Hf2CrZn (P4/mmm)

Hf2CrZn was modelled from Ti2CrZn (P4/mmm) by replacing Ti by Hf.

How was it computed?
Structure relaxed by r2SCAN in our DFT code. Relaxed separately: the hybrid HSE06 (our DFT code), PBEsol (our DFT code) and the machine-learned potential MACE-MPA-0.

Computing times, on virtual CPUs of a shared AMD EPYC server
Method | k-points | One run
r2SCAN (our DFT code) | 12×12×6 | 35 s on 1 CPU
PBEsol (our DFT code) | 12×12×6 | 33 s on 1 CPU
SCAN (VASP) | 12×12×6 | not given
MS-PBEl (VASP) | 12×12×6 | not given
HSE06 (our DFT code) | 10×10×5 | 35 s on 4 CPUs
MACE-MPA-0 | n/a | under 1 s on 1 CPU
PBEsol+DMFT (w2dynamics) | 16×16×8 | not given
One run is the wall time to compute the 4-atom cell from scratch, at fixed geometry with those k-points, plus any analysis of its bands, orbitals and charges, which differs between methods. DMFT's k-points and times are for primitive cells, which can have fewer atoms, and one run covers its bands and all the iterations of its loop.

The properties listed below are for a state with no moment on Cr. The Fermi velocity is from interpolated bands, which at times puts it 10 to 20% too low. HSE06 tends to make a metal's bands too wide and its moments too large, so a GGA is often nearer to measurement. The density of states is a broadened average over interpolated bands, and can be 20% or more from the value at the Fermi level itself.

What does the calculation predict?
Property | Method and value
Formation energy (eV/atom) | r2SCAN gives −0.005, HSE06 gives 0.177, PBEsol gives −0.057, MACE-MPA-0 gives −0.073
Volume per atom (Å³) | r2SCAN gives 17.20, HSE06 gives 17.59, PBEsol gives 16.74, MACE-MPA-0 gives 17.56
Bulk modulus (GPa) | r2SCAN gives 130, PBEsol gives 135, MACE-MPA-0 gives 105
Density of states at E_F (states/eV per atom) | r2SCAN gives 0.99, HSE06 gives 0.65, PBEsol gives 0.99
Shear modulus (GPa) | r2SCAN gives 50, PBEsol gives 50, MACE-MPA-0 gives 49
Debye temperature from elasticity (K) | r2SCAN gives 271, PBEsol gives 269, MACE-MPA-0 gives 268
Highest phonon at Γ (cm⁻¹) | PBEsol gives 218, MACE-MPA-0 gives 192
Mean Fermi velocity (10⁵ m/s) | r2SCAN gives 3.0, HSE06 gives 3.6, PBEsol gives 3.0

It has no band gap in r2SCAN, and the states at the Fermi level are mainly Cr d and Hf d. It has none in HSE06 either. Dynamical mean-field theory (PBEsol+DMFT in w2dynamics; U = 4.5 eV and J = 0.7 eV on Cr d) describes the paramagnet at 600 K. Such results depend on U and J. The paramagnet is a Fermi liquid. It has a mass enhancement of 1.3 and no large unscreened d moment.

What is known of its stability?
At 0 K, PBEsol finds no imaginary vibration at the zone centre, though HSE06 finds a vibration that is very soft or unstable.

Where are the atoms?
The crystal is tetragonal (P4/mmm). Its primitive cell in POSCAR format:
Hf2CrZn
1.0
3.2587 0 0
0 3.2587 0
0 0 6.4801
Hf Cr Zn
2 1 1
Direct
0 0 0.2324
0 0 0.7676
0.5 0.5 0
0.5 0.5 0.5